Relaxed structures: TaNbRu4Rh2

One point defect at a time was put into TaNbRu4Rh2: Nb vacancy; Ru vacancy (site 1 of 4); Ru vacancy (site 4 of 4). The perfect cell has 32 atoms. Its lattice was held, and the atoms relaxed.

TaNbRu4Rh2 (Pmm2), relaxed in r2SCAN:
{"group": "Pmm2", "cell": {"a": 3.874, "b": 3.881, "c": 7.702}, "sites": [["Nb", "1b", 0, 0.5, 0.4987], ["Rh", "1c", 0.5, 0, 0.9992], ["Rh", "1d", 0.5, 0.5, 0.7513], ["Ru", "1a", 0, 0, 0.2505], ["Ru", "1a", 0, 0, 0.7475], ["Ru", "1c", 0.5, 0, 0.501], ["Ru", "1d", 0.5, 0.5, 0.2504], ["Ta", "1b", 0, 0.5, 0.0013]]}

TaNbRu4Rh2 (Pmm2), relaxed in PBEsol:
{"group": "Pmm2", "cell": {"a": 3.855, "b": 3.859, "c": 7.67}, "sites": [["Nb", "1a", 0, 0, 0.499], ["Rh", "1c", 0.5, 0, 0.7508], ["Rh", "1d", 0.5, 0.5, 0.9994], ["Ru", "1b", 0, 0.5, 0.2509], ["Ru", "1b", 0, 0.5, 0.7476], ["Ru", "1c", 0.5, 0, 0.2507], ["Ru", "1d", 0.5, 0.5, 0.5005], ["Ta", "1a", 0, 0, 0.0011]]}

A neutral Nb vacancy in TaNbRu4Rh2 (Pmm2), 32-atom cell, relaxed in r2SCAN:
{"group": "Fmm2", "cell": {"a": 7.762, "b": 15.497, "c": 15.404}, "sites": [["Nb", "4a", 0, 0, 0.2504], ["Nb", "8c", 0, 0.2451, 0.2502], ["Rh", "8c", 0, 0.1247, 0.1246], ["Rh", "8c", 0, 0.1252, 0.6243], ["Rh", "16e", 0.249, 0.1251, 0.0004], ["Ru", "8b", 0.25, 0.25, 0.1257], ["Ru", "8b", 0.25, 0.25, 0.3749], ["Ru", "8c", 0, 0.1226, 0.8712], ["Ru", "8c", 0, 0.1247, 0.3749], ["Ru", "8d", 0.2438, 0, 0.6306], ["Ru", "8d", 0.2439, 0, 0.8714], ["Ru", "16e", 0.2406, 0.1204, 0.7509], ["Ta", "4a", 0, 0, 0.004], ["Ta", "4a", 0, 0, 0.4957], ["Ta", "8c", 0, 0.2494, 0.4994]]}

A neutral Nb vacancy in TaNbRu4Rh2 (Pmm2), 32-atom cell, relaxed in PBEsol:
{"group": "Fmm2", "cell": {"a": 7.718, "b": 15.421, "c": 15.34}, "sites": [["Nb", "4a", 0, 0, 0.2502], ["Nb", "8c", 0, 0.2456, 0.2502], ["Rh", "8c", 0, 0.1246, 0.1249], ["Rh", "8c", 0, 0.125, 0.6247], ["Rh", "16e", 0.2492, 0.1251, 0.0003], ["Ru", "8b", 0.25, 0.25, 0.1258], ["Ru", "8b", 0.25, 0.25, 0.3747], ["Ru", "8c", 0, 0.1226, 0.8715], ["Ru", "8c", 0, 0.1247, 0.3746], ["Ru", "8d", 0.2434, 0, 0.6304], ["Ru", "8d", 0.2436, 0, 0.8713], ["Ru", "16e", 0.2414, 0.1209, 0.7509], ["Ta", "4a", 0, 0, 0.004], ["Ta", "4a", 0, 0, 0.496], ["Ta", "8c", 0, 0.2494, 0.4995]]}

A neutral Ru vacancy (site 1 of 4) in TaNbRu4Rh2 (Pmm2), 32-atom cell, relaxed in r2SCAN:
{"group": "Fmm2", "cell": {"a": 7.762, "b": 15.497, "c": 15.404}, "sites": [["Nb", "8c", 0, 0.124, 0.6263], ["Nb", "8c", 0, 0.1251, 0.1252], ["Rh", "4a", 0, 0, 0.0004], ["Rh", "4a", 0, 0, 0.4982], ["Rh", "8b", 0.25, 0.25, 0.3755], ["Rh", "8c", 0, 0.2495, 0.9994], ["Rh", "8d", 0.247, 0, 0.8742], ["Ru", "4a", 0, 0, 0.2513], ["Ru", "8b", 0.25, 0.25, 0.1243], ["Ru", "8c", 0, 0.2476, 0.2496], ["Ru", "8d", 0.2481, 0, 0.6265], ["Ru", "16e", 0.2487, 0.1234, 0.2493], ["Ru", "16e", 0.2494, 0.1252, 0.501], ["Ta", "8c", 0, 0.1241, 0.8738], ["Ta", "8c", 0, 0.1254, 0.3747]]}

A neutral Ru vacancy (site 1 of 4) in TaNbRu4Rh2 (Pmm2), 32-atom cell, relaxed in PBEsol:
{"group": "Fmm2", "cell": {"a": 7.718, "b": 15.421, "c": 15.34}, "sites": [["Nb", "8c", 0, 0.1237, 0.6266], ["Nb", "8c", 0, 0.1251, 0.1251], ["Rh", "4a", 0, 0, 0.0004], ["Rh", "4a", 0, 0, 0.499], ["Rh", "8b", 0.25, 0.25, 0.3754], ["Rh", "8c", 0, 0.2496, 0.9996], ["Rh", "8d", 0.2479, 0, 0.8743], ["Ru", "4a", 0, 0, 0.2508], ["Ru", "8b", 0.25, 0.25, 0.1244], ["Ru", "8c", 0, 0.2481, 0.2495], ["Ru", "8d", 0.2488, 0, 0.6264], ["Ru", "16e", 0.2483, 0.1235, 0.2493], ["Ru", "16e", 0.2495, 0.1252, 0.501], ["Ta", "8c", 0, 0.1238, 0.8735], ["Ta", "8c", 0, 0.1253, 0.3748]]}

A neutral Ru vacancy (site 4 of 4) in TaNbRu4Rh2 (Pmm2), 32-atom cell, relaxed in r2SCAN:
{"group": "Fmm2", "cell": {"a": 7.762, "b": 15.497, "c": 15.404}, "sites": [["Nb", "8b", 0.25, 0.25, 0.0014], ["Nb", "8d", 0.2478, 0, 0.4994], ["Rh", "8c", 0, 0.124, 0.7501], ["Rh", "8c", 0, 0.1247, 0.251], ["Rh", "16e", 0.247, 0.1249, 0.3748], ["Ru", "4a", 0, 0, 0.1232], ["Ru", "4a", 0, 0, 0.6261], ["Ru", "4a", 0, 0, 0.8762], ["Ru", "8c", 0, 0.1234, 0.9997], ["Ru", "8c", 0, 0.1273, 0.4994], ["Ru", "8c", 0, 0.2488, 0.8758], ["Ru", "8c", 0, 0.2497, 0.1247], ["Ru", "16e", 0.2495, 0.1241, 0.6247], ["Ta", "8b", 0.25, 0.25, 0.2487], ["Ta", "8d", 0.2485, 0, 0.25]]}

A neutral Ru vacancy (site 4 of 4) in TaNbRu4Rh2 (Pmm2), 32-atom cell, relaxed in PBEsol:
{"group": "Fmm2", "cell": {"a": 7.718, "b": 15.421, "c": 15.34}, "sites": [["Nb", "8b", 0.25, 0.25, 0.0013], ["Nb", "8d", 0.2472, 0, 0.4989], ["Rh", "8c", 0, 0.1239, 0.7501], ["Rh", "8c", 0, 0.125, 0.2508], ["Rh", "16e", 0.2472, 0.1252, 0.375], ["Ru", "4a", 0, 0, 0.123], ["Ru", "4a", 0, 0, 0.6261], ["Ru", "4a", 0, 0, 0.8761], ["Ru", "8c", 0, 0.1234, 0.9998], ["Ru", "8c", 0, 0.1273, 0.4997], ["Ru", "8c", 0, 0.249, 0.8759], ["Ru", "8c", 0, 0.2497, 0.1245], ["Ru", "16e", 0.2496, 0.1239, 0.6246], ["Ta", "8b", 0.25, 0.25, 0.2488], ["Ta", "8d", 0.2477, 0, 0.2506]]}
